Relaxed structures: TiAl

In TiAl, one Ti atom in 16 (next to 6 Al and 6 Ti) was replaced by Zr, Mo or Hf. All runs used one cell of 32 atoms, in which the atoms and the lattice relaxed.

TiAl (Pmma), relaxed in r2SCAN:
{"group": "Pmma", "cell": {"a": 5.825, "b": 3.902, "c": 5.718}, "sites": [["Al", "2a", 0, 0, 0], ["Al", "2f", 0.25, 0.5, 0.7411], ["Ti", "2c", 0, 0, 0.5], ["Ti", "2f", 0.25, 0.5, 0.2515]]}

TiAl (Pmma), relaxed in PBEsol:
{"group": "Pmma", "cell": {"a": 5.786, "b": 3.869, "c": 5.7}, "sites": [["Al", "2a", 0, 0, 0], ["Al", "2f", 0.25, 0.5, 0.7425], ["Ti", "2c", 0, 0, 0.5], ["Ti", "2f", 0.25, 0.5, 0.2538]]}

TiAl (Pmma), relaxed in r2SCAN+rVV10:
{"group": "Pmma", "cell": {"a": 5.814, "b": 3.893, "c": 5.71}, "sites": [["Al", "2a", 0, 0, 0], ["Al", "2f", 0.25, 0.5, 0.7414], ["Ti", "2c", 0, 0, 0.5], ["Ti", "2f", 0.25, 0.5, 0.2514]]}

TiAl (Pmma), relaxed in HSE06:
{"group": "Pmma", "cell": {"a": 5.836, "b": 3.909, "c": 5.702}, "sites": [["Al", "2a", 0, 0, 0], ["Al", "2f", 0.25, 0.5, 0.7352], ["Ti", "2c", 0, 0, 0.5], ["Ti", "2f", 0.25, 0.5, 0.2504]]}

Zr substituting for Ti (next to 6 Al and 6 Ti) in TiAl (Pmma), 1 in 16, relaxed in r2SCAN:
{"group": "C2/m", "cell": {"a": 11.488, "b": 15.689, "c": 8.174, "beta": 134.43}, "sites": [["Al", "2a", 0, 0, 0], ["Al", "2b", 0, 0.5, 0], ["Al", "4f", 0.25, 0.25, 0.5], ["Al", "4g", 0, 0.2508, 0], ["Al", "4i", 0.2462, 0.5, 0.5021], ["Al", "8j", 0.2445, 0.3743, 0.7493], ["Al", "8j", 0.2494, 0.1277, 0.7532], ["Ti", "2d", 0, 0.5, 0.5], ["Ti", "4e", 0.25, 0.25, 0], ["Ti", "4h", 0, 0.2488, 0.5], ["Ti", "4i", 0.2468, 0.5, 0.9962], ["Ti", "8j", 0.0003, 0.1269, 0.7547], ["Ti", "8j", 0.0013, 0.3741, 0.7487], ["Zr", "2c", 0, 0, 0.5]]}

Zr substituting for Ti (next to 6 Al and 6 Ti) in TiAl (Pmma), 1 in 16, relaxed in PBEsol:
{"group": "C2/m", "cell": {"a": 11.455, "b": 15.55, "c": 8.133, "beta": 134.54}, "sites": [["Al", "2a", 0, 0, 0], ["Al", "2b", 0, 0.5, 0], ["Al", "4f", 0.25, 0.25, 0.5], ["Al", "4g", 0, 0.2508, 0], ["Al", "4i", 0.2462, 0.5, 0.5014], ["Al", "8j", 0.2451, 0.3744, 0.7493], ["Al", "8j", 0.2497, 0.1274, 0.7528], ["Ti", "2d", 0, 0.5, 0.5], ["Ti", "4e", 0.25, 0.25, 0], ["Ti", "4h", 0, 0.2488, 0.5], ["Ti", "4i", 0.247, 0.5, 0.9965], ["Ti", "8j", 0.0013, 0.1268, 0.7547], ["Ti", "8j", 0.0024, 0.3741, 0.7488], ["Zr", "2c", 0, 0, 0.5]]}

Zr substituting for Ti (next to 6 Al and 6 Ti) in TiAl (Pmma), 1 in 16, relaxed in r2SCAN+rVV10:
{"group": "C2/m", "cell": {"a": 11.474, "b": 15.648, "c": 8.16, "beta": 134.44}, "sites": [["Al", "2a", 0, 0, 0], ["Al", "2b", 0, 0.5, 0], ["Al", "4f", 0.25, 0.25, 0.5], ["Al", "4g", 0, 0.2508, 0], ["Al", "4i", 0.2462, 0.5, 0.502], ["Al", "8j", 0.2446, 0.3743, 0.7492], ["Al", "8j", 0.2495, 0.1277, 0.7531], ["Ti", "2d", 0, 0.5, 0.5], ["Ti", "4e", 0.25, 0.25, 0], ["Ti", "4h", 0, 0.2488, 0.5], ["Ti", "4i", 0.2468, 0.5, 0.9963], ["Ti", "8j", 0.0002, 0.1268, 0.7547], ["Ti", "8j", 0.0013, 0.3741, 0.7488], ["Zr", "2c", 0, 0, 0.5]]}

Zr substituting for Ti (next to 6 Al and 6 Ti) in TiAl (Pmma), 1 in 16, relaxed in HSE06:
{"group": "C2/m", "cell": {"a": 11.446, "b": 15.724, "c": 8.174, "beta": 134.25}, "sites": [["Al", "2a", 0, 0, 0], ["Al", "2b", 0, 0.5, 0], ["Al", "4f", 0.25, 0.25, 0.5], ["Al", "4g", 0, 0.2509, 0], ["Al", "4i", 0.2463, 0.5, 0.5024], ["Al", "8j", 0.2417, 0.3744, 0.7492], ["Al", "8j", 0.2465, 0.1278, 0.7538], ["Ti", "2d", 0, 0.5, 0.5], ["Ti", "4e", 0.25, 0.25, 0], ["Ti", "4h", 0, 0.2488, 0.5], ["Ti", "4i", 0.2461, 0.5, 0.9956], ["Ti", "8j", 0.0002, 0.1271, 0.7551], ["Ti", "8j", 0.001, 0.3742, 0.7488], ["Zr", "2c", 0, 0, 0.5]]}

Mo substituting for Ti (next to 6 Al and 6 Ti) in TiAl (Pmma), 1 in 16, relaxed in r2SCAN:
{"group": "C2/m", "cell": {"a": 11.476, "b": 15.452, "c": 8.113, "beta": 134.12}, "sites": [["Al", "2a", 0, 0, 0], ["Al", "2b", 0, 0.5, 0], ["Al", "4f", 0.25, 0.25, 0.5], ["Al", "4g", 0, 0.2486, 0], ["Al", "4i", 0.249, 0.5, 0.4957], ["Al", "8j", 0.2457, 0.3757, 0.7495], ["Al", "8j", 0.2459, 0.1242, 0.7489], ["Mo", "2c", 0, 0, 0.5], ["Ti", "2d", 0, 0.5, 0.5], ["Ti", "4e", 0.25, 0.25, 0], ["Ti", "4h", 0, 0.2492, 0.5], ["Ti", "4i", 0.2489, 0, 0.9971], ["Ti", "8j", 0.0005, 0.1231, 0.2539], ["Ti", "8j", 0.0023, 0.3749, 0.7538]]}

Mo substituting for Ti (next to 6 Al and 6 Ti) in TiAl (Pmma), 1 in 16, relaxed in PBEsol:
{"group": "C2/m", "cell": {"a": 11.449, "b": 15.308, "c": 8.083, "beta": 134.27}, "sites": [["Al", "2a", 0, 0, 0], ["Al", "2b", 0, 0.5, 0], ["Al", "4f", 0.25, 0.25, 0.5], ["Al", "4g", 0, 0.2486, 0], ["Al", "4i", 0.249, 0.5, 0.4963], ["Al", "8j", 0.2463, 0.3757, 0.7498], ["Al", "8j", 0.2465, 0.1243, 0.7492], ["Mo", "2c", 0, 0, 0.5], ["Ti", "2d", 0, 0.5, 0.5], ["Ti", "4e", 0.25, 0.25, 0], ["Ti", "4h", 0, 0.2492, 0.5], ["Ti", "4i", 0.249, 0, 0.9977], ["Ti", "8j", 0.0001, 0.123, 0.7457], ["Ti", "8j", 0.0032, 0.3749, 0.7536]]}

Mo substituting for Ti (next to 6 Al and 6 Ti) in TiAl (Pmma), 1 in 16, relaxed in r2SCAN+rVV10:
{"group": "C2/m", "cell": {"a": 11.462, "b": 15.412, "c": 8.101, "beta": 134.14}, "sites": [["Al", "2a", 0, 0, 0], ["Al", "2b", 0, 0.5, 0], ["Al", "4f", 0.25, 0.25, 0.5], ["Al", "4g", 0, 0.2487, 0], ["Al", "4i", 0.249, 0.5, 0.4958], ["Al", "8j", 0.2458, 0.3757, 0.7495], ["Al", "8j", 0.246, 0.1242, 0.7489], ["Mo", "2c", 0, 0, 0.5], ["Ti", "2d", 0, 0.5, 0.5], ["Ti", "4e", 0.25, 0.25, 0], ["Ti", "4h", 0, 0.2492, 0.5], ["Ti", "4i", 0.2488, 0, 0.9971], ["Ti", "8j", 0.0006, 0.1231, 0.2539], ["Ti", "8j", 0.0022, 0.3749, 0.7537]]}

Mo substituting for Ti (next to 6 Al and 6 Ti) in TiAl (Pmma), 1 in 16, relaxed in HSE06:
{"group": "C2/m", "cell": {"a": 11.425, "b": 15.506, "c": 8.097, "beta": 133.88}, "sites": [["Al", "2a", 0, 0, 0], ["Al", "2b", 0, 0.5, 0], ["Al", "4f", 0.25, 0.25, 0.5], ["Al", "4g", 0, 0.2484, 0], ["Al", "4i", 0.2488, 0.5, 0.4949], ["Al", "8j", 0.2425, 0.3755, 0.7486], ["Al", "8j", 0.2429, 0.1237, 0.7486], ["Mo", "2c", 0, 0, 0.5], ["Ti", "2d", 0, 0.5, 0.5], ["Ti", "4e", 0.25, 0.25, 0], ["Ti", "4h", 0, 0.2486, 0.5], ["Ti", "4i", 0.2499, 0.5, 0.0006], ["Ti", "8j", 0.0002, 0.1227, 0.7475], ["Ti", "8j", 0.0023, 0.3747, 0.7544]]}

Hf substituting for Ti (next to 6 Al and 6 Ti) in TiAl (Pmma), 1 in 16, relaxed in r2SCAN:
{"group": "C2/m", "cell": {"a": 11.471, "b": 15.682, "c": 8.182, "beta": 134.46}, "sites": [["Al", "2a", 0, 0, 0], ["Al", "2b", 0, 0.5, 0], ["Al", "4f", 0.25, 0.25, 0.5], ["Al", "4g", 0, 0.2507, 0], ["Al", "4i", 0.2473, 0.5, 0.502], ["Al", "8j", 0.2447, 0.3744, 0.7494], ["Al", "8j", 0.2485, 0.1271, 0.753], ["Hf", "2c", 0, 0, 0.5], ["Ti", "2d", 0, 0.5, 0.5], ["Ti", "4e", 0.25, 0.25, 0], ["Ti", "4h", 0, 0.2492, 0.5], ["Ti", "4i", 0.2474, 0.5, 0.9965], ["Ti", "8j", 0.0005, 0.1266, 0.754], ["Ti", "8j", 0.0008, 0.3744, 0.7484]]}

Hf substituting for Ti (next to 6 Al and 6 Ti) in TiAl (Pmma), 1 in 16, relaxed in PBEsol:
{"group": "C2/m", "cell": {"a": 11.438, "b": 15.549, "c": 8.139, "beta": 134.57}, "sites": [["Al", "2a", 0, 0, 0], ["Al", "2b", 0, 0.5, 0], ["Al", "4f", 0.25, 0.25, 0.5], ["Al", "4g", 0, 0.2507, 0], ["Al", "4i", 0.2471, 0.5, 0.5014], ["Al", "8j", 0.2454, 0.3745, 0.7495], ["Al", "8j", 0.2491, 0.1271, 0.7527], ["Hf", "2c", 0, 0, 0.5], ["Ti", "2d", 0, 0.5, 0.5], ["Ti", "4e", 0.25, 0.25, 0], ["Ti", "4h", 0, 0.2492, 0.5], ["Ti", "4i", 0.2475, 0.5, 0.997], ["Ti", "8j", 0.0014, 0.1266, 0.7539], ["Ti", "8j", 0.002, 0.3743, 0.7485]]}

Hf substituting for Ti (next to 6 Al and 6 Ti) in TiAl (Pmma), 1 in 16, relaxed in r2SCAN+rVV10:
{"group": "C2/m", "cell": {"a": 11.456, "b": 15.641, "c": 8.168, "beta": 134.47}, "sites": [["Al", "2a", 0, 0, 0], ["Al", "2b", 0, 0.5, 0], ["Al", "4f", 0.25, 0.25, 0.5], ["Al", "4g", 0, 0.2507, 0], ["Al", "4i", 0.2473, 0.5, 0.5019], ["Al", "8j", 0.2448, 0.3744, 0.7494], ["Al", "8j", 0.2486, 0.1271, 0.7529], ["Hf", "2c", 0, 0, 0.5], ["Ti", "2d", 0, 0.5, 0.5], ["Ti", "4e", 0.25, 0.25, 0], ["Ti", "4h", 0, 0.2491, 0.5], ["Ti", "4i", 0.2475, 0.5, 0.9967], ["Ti", "8j", 0.0004, 0.1265, 0.7539], ["Ti", "8j", 0.0008, 0.3744, 0.7485]]}

Hf substituting for Ti (next to 6 Al and 6 Ti) in TiAl (Pmma), 1 in 16, relaxed in HSE06:
{"group": "C2/m", "cell": {"a": 11.44, "b": 15.709, "c": 8.182, "beta": 134.26}, "sites": [["Al", "2a", 0, 0, 0], ["Al", "2b", 0, 0.5, 0], ["Al", "4f", 0.25, 0.25, 0.5], ["Al", "4g", 0, 0.2507, 0], ["Al", "4i", 0.2471, 0.5, 0.5026], ["Al", "8j", 0.2416, 0.3745, 0.7492], ["Al", "8j", 0.2459, 0.1273, 0.754], ["Hf", "2c", 0, 0, 0.5], ["Ti", "2d", 0, 0.5, 0.5], ["Ti", "4e", 0.25, 0.25, 0], ["Ti", "4h", 0, 0.2492, 0.5], ["Ti", "4i", 0.2468, 0.5, 0.9957], ["Ti", "8j", 0.0002, 0.1269, 0.7545], ["Ti", "8j", 0.0003, 0.3745, 0.7485]]}
